Relaxed structures: Zr2Ti2CN3

Biaxial strain was applied to Zr2Ti2CN3 in the (0001) plane. Positive strain is tensile. Indices refer to the conventional cell of the ordered crystal (R-3m). The atoms and the rest of the lattice relaxed, so that the only stress is the imposed one.

Zr2Ti2CN3 (R-3m), -0.75% biaxial strain in the (0001) plane, relaxed in r2SCAN (VASP):
{"group": "R-3m", "cell": {"a": 3.122, "c": 30.966}, "sites": [["C", "3b", 0, 0, 0.5], ["N", "3a", 0, 0, 0], ["N", "6c", 0, 0, 0.246], ["Ti", "6c", 0, 0, 0.1281], ["Zr", "6c", 0, 0, 0.3772]]}

Zr2Ti2CN3 (R-3m), -0.75% biaxial strain in the (0001) plane, relaxed in PBEsol (VASP):
{"group": "R-3m", "cell": {"a": 3.098, "c": 30.726}, "sites": [["C", "3b", 0, 0, 0.5], ["N", "3a", 0, 0, 0], ["N", "6c", 0, 0, 0.2455], ["Ti", "6c", 0, 0, 0.1279], ["Zr", "6c", 0, 0, 0.3773]]}

Zr2Ti2CN3 (R-3m), +0.75% biaxial strain in the (0001) plane, relaxed in r2SCAN (VASP):
{"group": "R-3m", "cell": {"a": 3.169, "c": 30.649}, "sites": [["C", "3b", 0, 0, 0.5], ["N", "3a", 0, 0, 0], ["N", "6c", 0, 0, 0.2464], ["Ti", "6c", 0, 0, 0.1282], ["Zr", "6c", 0, 0, 0.3773]]}

Zr2Ti2CN3 (R-3m), +0.75% biaxial strain in the (0001) plane, relaxed in PBEsol (VASP):
{"group": "R-3m", "cell": {"a": 3.145, "c": 30.392}, "sites": [["C", "3b", 0, 0, 0.5], ["N", "3a", 0, 0, 0], ["N", "6c", 0, 0, 0.246], ["Ti", "6c", 0, 0, 0.128], ["Zr", "6c", 0, 0, 0.3774]]}

Zr2Ti2CN3 (R-3m), +1.5% biaxial strain in the (0001) plane, relaxed in r2SCAN (VASP):
{"group": "R-3m", "cell": {"a": 3.193, "c": 30.496}, "sites": [["C", "3b", 0, 0, 0.5], ["N", "3a", 0, 0, 0], ["N", "6c", 0, 0, 0.2467], ["Ti", "6c", 0, 0, 0.1283], ["Zr", "6c", 0, 0, 0.3774]]}

Zr2Ti2CN3 (R-3m), +1.5% biaxial strain in the (0001) plane, relaxed in PBEsol (VASP):
{"group": "R-3m", "cell": {"a": 3.169, "c": 30.229}, "sites": [["C", "3b", 0, 0, 0.5], ["N", "3a", 0, 0, 0], ["N", "6c", 0, 0, 0.2462], ["Ti", "6c", 0, 0, 0.1281], ["Zr", "6c", 0, 0, 0.3775]]}

Zr2Ti2CN3 (R-3m), +1.5% biaxial strain in the (0001) plane, other dimensions held, relaxed in r2SCAN (VASP):
{"group": "R-3m", "cell": {"a": 3.193, "c": 30.807}, "sites": [["C", "3b", 0, 0, 0.5], ["N", "3a", 0, 0, 0], ["N", "6c", 0, 0, 0.2467], ["Ti", "6c", 0, 0, 0.1283], ["Zr", "6c", 0, 0, 0.3773]]}

Zr2Ti2CN3 (R-3m), +1.5% biaxial strain in the (0001) plane, other dimensions held, relaxed in PBEsol (VASP):
{"group": "R-3m", "cell": {"a": 3.169, "c": 30.558}, "sites": [["C", "3b", 0, 0, 0.5], ["N", "3a", 0, 0, 0], ["N", "6c", 0, 0, 0.2462], ["Ti", "6c", 0, 0, 0.1281], ["Zr", "6c", 0, 0, 0.3774]]}
